Relaxed structures: ZnHfN2

A uniaxial stress strained ZnHfN2 along [0001]. Positive strain is tensile. Indices refer to the conventional cell of the ordered crystal (P3m1). The atoms and the rest of the lattice relaxed, so that the only stress is the imposed one.

ZnHfN2 (P3m1), relaxed in rev-vdW-DF2 (VASP):
{"group": "P3m1", "cell": {"a": 3.247, "c": 5.292}, "sites": [["Hf", "1b", "1/3", "2/3", 0.4487], ["N", "1a", 0, 0, 0.634], ["N", "1c", "2/3", "1/3", 0.197], ["Zn", "1a", 0, 0, 0]]}

ZnHfN2 (P3m1), relaxed in rMS-RPBEl (VASP):
{"group": "P3m1", "cell": {"a": 3.254, "c": 5.303}, "sites": [["Hf", "1b", "1/3", "2/3", 0.4493], ["N", "1a", 0, 0, 0.6335], ["N", "1c", "2/3", "1/3", 0.1979], ["Zn", "1a", 0, 0, 0.9991]]}

ZnHfN2 (P3m1), +1.5% uniaxial strain along [0001], relaxed in r2SCAN (VASP):
{"group": "P3m1", "cell": {"a": 3.231, "c": 5.359}, "sites": [["Hf", "1b", "1/3", "2/3", 0.4491], ["N", "1a", 0, 0, 0.6343], ["N", "1c", "2/3", "1/3", 0.1974], ["Zn", "1a", 0, 0, 0.9988]]}

ZnHfN2 (P3m1), +1.5% uniaxial strain along [0001], relaxed in PBEsol (Quantum ESPRESSO):
{"group": "P3m1", "cell": {"a": 3.229, "c": 5.327}, "sites": [["Hf", "1b", "1/3", "2/3", 0.4484], ["N", "1a", 0, 0, 0.6357], ["N", "1c", "2/3", "1/3", 0.1962], ["Zn", "1a", 0, 0, 0.9994]]}

ZnHfN2 (P3m1), +1.5% uniaxial strain along [0001], relaxed in rev-vdW-DF2 (VASP):
{"group": "P3m1", "cell": {"a": 3.238, "c": 5.371}, "sites": [["Hf", "1b", "1/3", "2/3", 0.4485], ["N", "1a", 0, 0, 0.6345], ["N", "1c", "2/3", "1/3", 0.1983], ["Zn", "1a", 0, 0, 0.9984]]}

ZnHfN2 (P3m1), +1.5% uniaxial strain along [0001], relaxed in rMS-RPBEl (VASP):
{"group": "P3m1", "cell": {"a": 3.246, "c": 5.383}, "sites": [["Hf", "1b", "1/3", "2/3", 0.449], ["N", "1a", 0, 0, 0.6339], ["N", "1c", "2/3", "1/3", 0.199], ["Zn", "1a", 0, 0, 0.9977]]}

ZnHfN2 (P3m1), +3% uniaxial strain along [0001], relaxed in r2SCAN (VASP):
{"group": "P3m1", "cell": {"a": 3.223, "c": 5.438}, "sites": [["Hf", "1b", "1/3", "2/3", 0.4489], ["N", "1a", 0, 0, 0.6346], ["N", "1c", "2/3", "1/3", 0.1986], ["Zn", "1a", 0, 0, 0.9976]]}

ZnHfN2 (P3m1), +3% uniaxial strain along [0001], relaxed in PBEsol (Quantum ESPRESSO):
{"group": "P3m1", "cell": {"a": 3.221, "c": 5.406}, "sites": [["Hf", "1b", "1/3", "2/3", 0.4482], ["N", "1a", 0, 0, 0.6361], ["N", "1c", "2/3", "1/3", 0.1974], ["Zn", "1a", 0, 0, 0.998]]}

ZnHfN2 (P3m1), +3% uniaxial strain along [0001], relaxed in rev-vdW-DF2 (VASP):
{"group": "P3m1", "cell": {"a": 3.23, "c": 5.451}, "sites": [["Hf", "1b", "1/3", "2/3", 0.4483], ["N", "1a", 0, 0, 0.6348], ["N", "1c", "2/3", "1/3", 0.1995], ["Zn", "1a", 0, 0, 0.9971]]}

ZnHfN2 (P3m1), +3% uniaxial strain along [0001], relaxed in rMS-RPBEl (VASP):
{"group": "P3m1", "cell": {"a": 3.239, "c": 5.463}, "sites": [["Hf", "1b", "1/3", "2/3", 0.4487], ["N", "1a", 0, 0, 0.6336], ["N", "1c", "2/3", "1/3", 0.1992], ["Zn", "1a", 0, 0, 0.9983]]}

ZnHfN2 (P3m1), +4.5% uniaxial strain along [0001], relaxed in r2SCAN (VASP):
{"group": "P3m1", "cell": {"a": 3.216, "c": 5.517}, "sites": [["Hf", "1b", "1/3", "2/3", 0.4488], ["N", "1a", 0, 0, 0.6347], ["N", "1c", "2/3", "1/3", 0.1999], ["Zn", "1a", 0, 0, 0.9963]]}

ZnHfN2 (P3m1), +4.5% uniaxial strain along [0001], relaxed in PBEsol (Quantum ESPRESSO):
{"group": "P3m1", "cell": {"a": 3.213, "c": 5.484}, "sites": [["Hf", "1b", "1/3", "2/3", 0.4481], ["N", "1a", 0, 0, 0.6363], ["N", "1c", "2/3", "1/3", 0.1985], ["Zn", "1a", 0, 0, 0.9968]]}

ZnHfN2 (P3m1), +4.5% uniaxial strain along [0001], relaxed in rev-vdW-DF2 (VASP):
{"group": "P3m1", "cell": {"a": 3.223, "c": 5.53}, "sites": [["Hf", "1b", "1/3", "2/3", 0.4481], ["N", "1a", 0, 0, 0.6349], ["N", "1c", "2/3", "1/3", 0.2007], ["Zn", "1a", 0, 0, 0.9959]]}

ZnHfN2 (P3m1), +4.5% uniaxial strain along [0001], relaxed in rMS-RPBEl (VASP):
{"group": "P3m1", "cell": {"a": 3.231, "c": 5.542}, "sites": [["Hf", "1b", "1/3", "2/3", 0.4486], ["N", "1a", 0, 0, 0.6338], ["N", "1c", "2/3", "1/3", 0.2006], ["Zn", "1a", 0, 0, 0.9967]]}

ZnHfN2 (P3m1), +4.5% uniaxial strain along [0001], other dimensions held, relaxed in r2SCAN (VASP):
{"group": "P3m1", "cell": {"a": 3.239, "c": 5.517}, "sites": [["Hf", "1b", "1/3", "2/3", 0.4491], ["N", "1a", 0, 0, 0.6336], ["N", "1c", "2/3", "1/3", 0.2004], ["Zn", "1a", 0, 0, 0.9966]]}

ZnHfN2 (P3m1), +4.5% uniaxial strain along [0001], other dimensions held, relaxed in PBEsol (Quantum ESPRESSO):
{"group": "P3m1", "cell": {"a": 3.238, "c": 5.484}, "sites": [["Hf", "1b", "1/3", "2/3", 0.4483], ["N", "1a", 0, 0, 0.6351], ["N", "1c", "2/3", "1/3", 0.1992], ["Zn", "1a", 0, 0, 0.9971]]}

ZnHfN2 (P3m1), +4.5% uniaxial strain along [0001], other dimensions held, relaxed in rev-vdW-DF2 (VASP):
{"group": "P3m1", "cell": {"a": 3.247, "c": 5.53}, "sites": [["Hf", "1b", "1/3", "2/3", 0.4484], ["N", "1a", 0, 0, 0.6337], ["N", "1c", "2/3", "1/3", 0.2013], ["Zn", "1a", 0, 0, 0.9962]]}

ZnHfN2 (P3m1), +4.5% uniaxial strain along [0001], other dimensions held, relaxed in rMS-RPBEl (VASP):
{"group": "P3m1", "cell": {"a": 3.254, "c": 5.542}, "sites": [["Hf", "1b", "1/3", "2/3", 0.4489], ["N", "1a", 0, 0, 0.6321], ["N", "1c", "2/3", "1/3", 0.2003], ["Zn", "1a", 0, 0, 0.9984]]}
